Crystal record: Rb2CaSnIBr5 (Pmmm)

This crystal was modelled from Cs2PbSnBr6 (P4/mmm; itself made from CsPbBr3 by substitution) by replacing 16.7% of the Br by I in an ordered pattern, then replacing Cs by Rb, then replacing Pb by Ge, then replacing Ge by Ca.

Structure relaxed by PBEsol in the program GPAW. Also run on that structure: optB86b-vdW (VASP). Relaxed separately: the machine-learned potential PET-OMat-S+D3(BJ).

Computing times, on virtual CPUs of a shared server
Method | k-points | One run
PBEsol (GPAW) | 5×5×3 | 4.4 min on 2 CPUs
optB86b-vdW (VASP) | 5×5×3 | not given
PET-OMat-S+D3(BJ) | n/a | under 1 s on 1 CPU
One run is the wall time to compute the 10-atom cell from scratch, at fixed geometry with those k-points, plus any analysis of its bands, orbitals and charges, which differs between methods.

A machine-learned potential finds that this structure, once disturbed, distorts and gains at least 35 meV per atom. Spin-orbit coupling is left out of the properties listed below, though the crystal holds I. The formation energy's elemental references include the Br2 molecule and the I2 molecule.

The crystal is orthorhombic (Pmmm). Its primitive cell in POSCAR format:
Rb2CaSnIBr5
1.0
5.6758 0 0
0 5.9355 0
0 0 11.3976
I Br Sn Rb Ca
1 5 1 2 1
Direct
0.5 0 0.5
0.5 0.5 0.7475
0 0.5 0.5
0.5 0 0
0.5 0.5 0.2525
0 0.5 0
0.5 0.5 0
0 0 0.7547
0 0 0.2453
0.5 0.5 0.5

Ca has 4 Br at 2.82 to 2.84 and 2 I at 2.97 Å; Sn has 6 Br at 2.84 to 2.97 Å.

Property | Method and value
Band gap (eV) | PBEsol gives 0.97, optB86b-vdW gives 1.08
Formation energy (eV/atom) | PBEsol gives −1.618, PET-OMat-S+D3(BJ) gives −1.742
Volume per atom (Å³) | PBEsol gives 38.40, PET-OMat-S+D3(BJ) gives 39.14
Harmonic-mean electron mass (m_e) | PBEsol gives 0.198
Harmonic-mean hole mass (m_e) | PBEsol gives 0.14

In PBEsol the gap is nearly direct; the valence edge is mainly Br p and Sn s; the conduction edge is mainly Sn p.

At 0 K, PET-OMat-S+D3(BJ) finds a vibration that is very soft or unstable.